Computed properties of MgCd3Hf4Pt6 (Pm)

This crystal was derived from Mg2Hf2Pt3 (R3m) by replacing 75% of the Mg by Cd in an ordered pattern.

How was it computed?
The geometry is from r2SCAN (500 eV cutoff) under symmetry constraints. Values from the hybrid HSE06 and PBEsol follow a separate relaxation.

Computing times, on virtual CPUs of a shared AMD EPYC server
Method | k-points | One run
r2SCAN | 7×5×5 | 3.5 min on 2 CPUs
PBEsol | 7×5×5 | 3.6 min on 1 CPU
HSE06 | 7×5×5 | 1.8 min on 16 CPUs
One run is the wall time to compute the 14-atom cell from scratch, at fixed geometry with those k-points, plus any analysis of its bands, orbitals and charges, which differs between methods.

HSE06 tends to make a metal's bands too wide and its moments too large, so a GGA is often nearer to measurement. The density of states is a broadened average over interpolated bands, and can be 20% or more from the value at the Fermi level itself.

What does the calculation predict?
Property | r2SCAN | HSE06 | PBEsol
Formation energy (eV/atom) | −0.821 | −0.866 | −0.724
Volume per atom (Å³) | 18.97 | 18.99 | 18.64
Density of states within 0.4 eV of E_F (states/eV per atom) | 0.41 | 0.30 | 0.46

It has no band gap in r2SCAN, and the states at the Fermi level are mainly Hf d and Pt d. It has none in HSE06 either.

What is known of its stability?
At 0 K, the machine-learned potential PET-MAD-S 1.6 finds no imaginary vibration in a supercell of 28 atoms. Its r2SCAN energy of mixing from Mg2Hf2Pt3 and Cd2Hf2Pt3 in the R3m structure is +5 meV/atom.

Where are the atoms?
data_MgCd3Hf4Pt6
_symmetry_space_group_name_H-M 'Pm'
_symmetry_Int_Tables_number 6
_cell_length_a 7.83
_cell_length_b 4.56
_cell_length_c 7.898
_cell_angle_alpha 90
_cell_angle_beta 109.62
_cell_angle_gamma 90
loop_
_atom_site_label
_atom_site_fract_x
_atom_site_fract_y
_atom_site_fract_z
Cd1 0.0005 0 0.0006
Cd2 0.0024 0.5 0.5003
Mg1 0.4827 0 0.4938
Cd3 0.4807 0.5 0.9948
Hf1 0.7322 0.5 0.7459
Hf2 0.7331 0 0.2428
Hf3 0.243 0 0.7486
Hf4 0.2447 0.5 0.2471
Pt1 0.1238 0 0.3745
Pt2 0.1115 0.5 0.8706
Pt3 0.862 0.5 0.1226
Pt4 0.8546 0 0.6161
Pt5 0.6095 0 0.8626
Pt6 0.6109 0.5 0.377